Relaxed structures: Ga15HgP8As8

A second Hg atom was put on Ga sites at different distances from the first, in Hg-doped Ga2PAs. All runs used one cell of 32 atoms, in which the atoms and the lattice relaxed.

Ga15HgP8As8 (P1), relaxed in r2SCAN:
32
Lattice="-0.0168 -5.6125 -7.9334 4.788 -2.7596 7.9106 -4.8495 -2.8145 7.929" pbc="T T T"
Ga -0.032 -5.622 -6.082
P -0.103 -5.729 -3.761
Ga -1.584 -7.588 -0.621
Ga 2.461 -5.92 -0.636
Ga -0.95 -3.273 -0.616
As -0.02 -5.597 -0.397
P -2.471 -8.58 1.441
P 3.788 -6.172 1.4
P -1.375 -2.002 1.419
Ga -0.001 -5.573 1.998
As 0.992 -7.786 2.525
As -2.399 -5.376 2.467
As 1.374 -3.584 2.551
Ga -2.365 -3.144 3.338
Ga -1.005 -8.852 3.365
Ga 3.312 -4.792 3.362
Hg -3.488 -6.539 4.549
Ga 2.397 -8.011 4.569
Ga 0.773 -2.292 4.597
P -1.301 -7.641 5.436
P 2.363 -5.808 5.365
P -1.087 -3.438 5.393
Ga -0.047 -5.603 5.822
As 1.245 -9.124 6.473
As 2.351 -2.587 6.505
As -3.797 -4.953 6.61
P -0.049 -5.568 8.164
Ga 0.796 -7.794 8.541
Ga -2.384 -5.165 8.617
Ga 1.471 -3.725 8.554
As -0.053 -5.578 11.569
Ga -0.064 -5.571 13.98

Ga15HgP8As8 (P1), relaxed in PBEsol:
32
Lattice="-0.0166 -5.5781 -7.887 4.7571 -2.7445 7.8657 -4.8203 -2.8004 7.8848" pbc="T T T"
Ga -0.031 -5.587 -6.055
P -0.096 -5.69 -3.725
Ga -1.589 -7.544 -0.616
Ga 2.445 -5.888 -0.625
Ga -0.944 -3.249 -0.609
As -0.027 -5.568 -0.444
P -2.459 -8.497 1.444
P 3.741 -6.151 1.404
P -1.334 -2.007 1.427
Ga -0.001 -5.54 1.964
As 1.007 -7.728 2.505
As -2.388 -5.376 2.456
As 1.349 -3.553 2.533
Ga -1.003 -8.793 3.349
Ga -2.346 -3.127 3.323
Ga 3.295 -4.773 3.352
Ga 2.385 -7.957 4.55
Hg -3.453 -6.517 4.537
Ga 0.755 -2.284 4.579
P 2.344 -5.748 5.349
P -1.269 -7.61 5.422
P -1.111 -3.434 5.379
Ga -0.048 -5.567 5.788
As 1.201 -9.051 6.426
As 2.333 -2.6 6.463
As -3.746 -4.92 6.561
P -0.049 -5.535 8.137
Ga 0.781 -7.747 8.502
Ga 1.468 -3.714 8.515
Ga -2.364 -5.126 8.58
As -0.057 -5.545 11.46
Ga -0.067 -5.544 13.885

Ga7HgP4As4 (P1), close pair, relaxed in r2SCAN:
32
Lattice="0.0016 -5.6727 -8.0172 4.6817 -2.7055 7.9242 -4.9142 -2.838 8.0195" pbc="T T T"
Ga -0.024 -5.678 -6.18
P -0.113 -5.773 -3.841
Ga 2.391 -5.978 -0.753
Ga -1.644 -7.631 -0.648
Ga -0.991 -3.315 -0.6
As -0.07 -5.639 -0.417
P 3.726 -6.217 1.228
P -2.538 -8.629 1.42
P -1.296 -2.074 1.479
Ga -0.029 -5.593 1.985
As 0.94 -7.805 2.499
As -2.428 -5.383 2.499
As 1.25 -3.526 2.523
Ga -1.079 -8.816 3.345
Hg 3.399 -4.915 3.419
Ga -2.416 -3.141 3.384
Ga 2.286 -8.015 4.579
Hg -3.658 -6.511 4.553
Ga 0.707 -2.295 4.628
P -1.471 -7.633 5.426
P -1.16 -3.428 5.445
P 2.174 -5.852 5.464
Ga -0.191 -5.615 5.903
As 1.076 -9.12 6.455
As 2.279 -2.6 6.52
As -3.901 -5.006 6.7
P -0.146 -5.574 8.244
Ga 0.668 -7.823 8.557
Ga 1.405 -3.72 8.612
Ga -2.461 -5.167 8.709
As -0.171 -5.448 11.64
Ga -0.209 -5.539 14.046

Ga7HgP4As4 (P1), close pair, relaxed in PBEsol:
32
Lattice="0.0007 -5.6193 -7.946 4.6914 -2.7121 7.8771 -4.8708 -2.8152 7.9504" pbc="T T T"
Ga -0.016 -5.627 -6.13
P -0.102 -5.718 -3.777
Ga 2.412 -5.947 -0.73
Ga -1.625 -7.571 -0.632
Ga -0.981 -3.289 -0.589
As -0.048 -5.601 -0.458
P 3.711 -6.201 1.258
P -2.497 -8.522 1.434
P -1.263 -2.068 1.478
Ga -0.014 -5.546 1.961
As 0.995 -7.733 2.477
As -2.407 -5.37 2.482
As 1.223 -3.483 2.495
Ga -1.033 -8.752 3.335
Hg 3.361 -4.879 3.389
Ga -2.389 -3.106 3.369
Hg -3.571 -6.495 4.537
Ga 2.315 -7.961 4.557
Ga 0.704 -2.288 4.598
P -1.386 -7.603 5.412
P 2.204 -5.783 5.445
P -1.166 -3.433 5.426
Ga -0.154 -5.585 5.869
As 1.097 -9.056 6.414
As 2.285 -2.637 6.464
As -3.827 -4.96 6.628
P -0.114 -5.543 8.221
Ga 0.704 -7.774 8.512
Ga 1.44 -3.722 8.562
Ga -2.421 -5.125 8.651
As -0.132 -5.44 11.51
Ga -0.165 -5.529 13.936

Ga7HgP4As4 (P1), middle pair, relaxed in r2SCAN:
32
Lattice="0.0274 -5.6667 -8.0222 4.7373 -2.7033 7.9144 -4.9511 -2.7952 8.0122" pbc="T T T"
Ga -0.031 -5.66 -6.18
P 0.164 -5.802 -3.884
Ga -1.446 -7.654 -0.672
Ga 2.409 -5.979 -0.666
Ga -1.005 -3.198 -0.629
As -0.084 -5.547 -0.466
P -2.572 -8.553 1.334
P 3.714 -6.164 1.419
P -1.445 -1.963 1.425
Ga -0.041 -5.578 1.928
As 0.92 -7.779 2.421
As -2.409 -5.347 2.502
As 1.325 -3.578 2.506
Ga -1.055 -8.842 3.268
Ga -2.451 -3.094 3.341
Ga 3.216 -4.77 3.377
Hg 2.501 -8.142 4.558
Hg -3.586 -6.463 4.558
Ga 0.806 -2.327 4.585
P 2.285 -5.709 5.398
P -1.133 -3.381 5.373
P -1.08 -7.815 5.561
Ga -0.081 -5.549 5.877
As 0.799 -8.984 6.469
As 2.292 -2.583 6.531
As -3.88 -4.987 6.676
P -0.159 -5.539 8.217
Ga 1.332 -3.665 8.574
Ga 0.623 -7.772 8.672
Ga -2.478 -5.122 8.689
As -0.195 -5.534 11.642
Ga -0.239 -5.559 14.068

Ga7HgP4As4 (P1), middle pair, relaxed in PBEsol:
32
Lattice="0.0237 -5.6212 -7.9721 4.7091 -2.685 7.8695 -4.9165 -2.7774 7.9633" pbc="T T T"
Ga -0.03 -5.615 -6.158
P 0.15 -5.749 -3.852
Ga -1.491 -7.571 -0.689
Ga 2.397 -5.936 -0.666
Ga -0.992 -3.179 -0.618
As -0.078 -5.512 -0.507
P -2.559 -8.449 1.338
P 3.663 -6.132 1.417
P -1.403 -1.965 1.428
Ga -0.028 -5.537 1.897
As 0.943 -7.716 2.423
As -2.387 -5.324 2.491
As 1.304 -3.538 2.489
Ga -1.071 -8.753 3.26
Ga -2.43 -3.055 3.33
Ga 3.205 -4.746 3.366
Hg -3.53 -6.438 4.537
Hg 2.479 -8.092 4.555
Ga 0.792 -2.313 4.567
P 2.264 -5.657 5.379
P -1.149 -3.371 5.353
P -1.108 -7.738 5.522
Ga -0.098 -5.512 5.837
As 0.808 -8.92 6.439
As 2.286 -2.607 6.486
As -3.819 -4.955 6.628
P -0.15 -5.501 8.185
Ga 1.331 -3.648 8.534
Ga 0.619 -7.722 8.632
Ga -2.445 -5.071 8.654
As -0.197 -5.488 11.536
Ga -0.215 -5.528 13.976

Ga7HgP4As4 (P1), far pair, relaxed in r2SCAN:
32
Lattice="-0.0026 -5.6722 -8.0184 4.7229 -2.7261 7.9425 -4.9129 -2.8389 8.0187" pbc="T T T"
Ga -0.09 -5.693 -6.099
P -0.102 -5.798 -3.778
Hg -1.41 -7.824 -0.551
Ga 2.386 -5.945 -0.633
Ga -0.936 -3.217 -0.622
As -0.047 -5.523 -0.416
P 3.729 -6.184 1.398
P -1.412 -2.007 1.426
P -2.627 -8.697 1.526
Ga -0.015 -5.6 1.973
As 0.909 -7.836 2.52
As -2.413 -5.455 2.473
As 1.318 -3.585 2.54
Ga 3.231 -4.77 3.349
Ga -2.412 -3.207 3.296
Ga -1.087 -8.931 3.35
Hg -3.676 -6.511 4.536
Ga 2.343 -7.999 4.574
Ga 0.758 -2.322 4.614
P -1.117 -3.489 5.298
P 2.318 -5.798 5.379
P -1.1 -7.844 5.583
Ga -0.087 -5.589 5.852
As 0.828 -8.959 6.368
As 2.302 -2.553 6.557
As -3.818 -4.991 6.683
P -0.13 -5.566 8.206
Ga 0.671 -7.819 8.63
Ga 1.385 -3.704 8.608
Ga -2.457 -5.191 8.73
As -0.15 -5.596 11.649
Ga -0.172 -5.592 14.065

Ga7HgP4As4 (P1), far pair, relaxed in PBEsol:
32
Lattice="-0.005 -5.6381 -7.9699 4.6882 -2.7059 7.8932 -4.8837 -2.8246 7.9708" pbc="T T T"
Ga -0.101 -5.654 -6.072
P -0.092 -5.759 -3.744
Ga 2.363 -5.9 -0.635
Ga -0.935 -3.187 -0.619
Hg -1.414 -7.781 -0.546
As -0.069 -5.499 -0.462
P 3.673 -6.151 1.396
P -1.379 -2.007 1.429
P -2.62 -8.614 1.513
Ga -0.011 -5.57 1.941
As 0.917 -7.784 2.508
As -2.399 -5.452 2.466
As 1.285 -3.55 2.515
Ga -1.103 -8.859 3.339
Ga 3.208 -4.745 3.336
Ga -2.399 -3.186 3.275
Hg -3.645 -6.488 4.516
Ga 2.33 -7.948 4.562
Ga 0.751 -2.311 4.592
P -1.136 -3.469 5.282
P 2.288 -5.738 5.355
P -1.113 -7.786 5.55
Ga -0.102 -5.557 5.811
As 0.829 -8.91 6.339
As 2.293 -2.558 6.514
As -3.767 -4.968 6.631
P -0.128 -5.537 8.17
Ga 0.656 -7.777 8.585
Ga 1.369 -3.684 8.559
Ga -2.433 -5.155 8.689
As -0.164 -5.554 11.541
Ga -0.161 -5.559 13.971
